Crystal record: HfSn3Se3S5 (Cm)

HfSn3Se3S5 was modelled from SnSe2 (P-3m1) by replacing 62.5% of the Se by S in an ordered pattern, then replacing 25% of the Sn by Hf in an ordered pattern.

GPAW relaxed the cell in PBE+D3(BJ), with GPAW's PBE PAW data sets, plane waves to 550 eV, Gaussian smearing of 0.1 eV, D3(BJ) dispersion. That geometry also served for LDA (VASP).

Computing times, on virtual CPUs of a shared server
Method | k-points | One run
PBE+D3(BJ) (GPAW) | 5×5×5 | 3.7 min on 4 CPUs
LDA (VASP) | 5×5×5 | not given
One run is the wall time to compute the 12-atom cell from scratch, at fixed geometry with those k-points, plus any analysis of its bands, orbitals and charges, which differs between methods.

The formation energy's elemental references include the S8 molecule. In PBE+D3(BJ), the conduction edge lies off the points of symmetry and was only roughly located, which at times puts the electron mass 10% or more off.

Monoclinic, Cm (No. 8), with a = 12.894 Å, b = 7.445 Å, c = 5.883 Å, β = 90.4°
S 4b (0.4156, 0.252, 0.751), 2a (0.1680, 0, 0.747), 4b (0.0816, 0.244, 0.244)
Se 2a (0.6636, 0, 0.726), 2a (0.8383, 0, 0.273), 2a (0.3332, 0, 0.274)
Hf 2a (0.0047, 0, 0.980)
Sn 4b (0.2492, 0.252, 0.003), 2a (0.4993, 0, 0.002)

Hf has 5 S at 2.52 to 2.58 and 1 Se at 2.76 Å.

Property | PBE+D3(BJ) | LDA
Band gap (eV) | 0.36 | 0.25
Formation energy (eV/atom) | −0.717 | n/a
Volume per atom (Å³) | 23.53 | n/a
Harmonic-mean electron mass (m_e) | 0.535 | n/a
Harmonic-mean hole mass (m_e) | 0.44 | n/a

In PBE+D3(BJ) the gap is nearly direct in this ordered cell; the valence edge is mainly S p and Se p; the conduction edge is mainly Sn s and Se p.

Its PBE+D3(BJ) energy of mixing from Sn4Se3S5 and Hf4Se3S5 in the Cm structure is +35 meV/atom.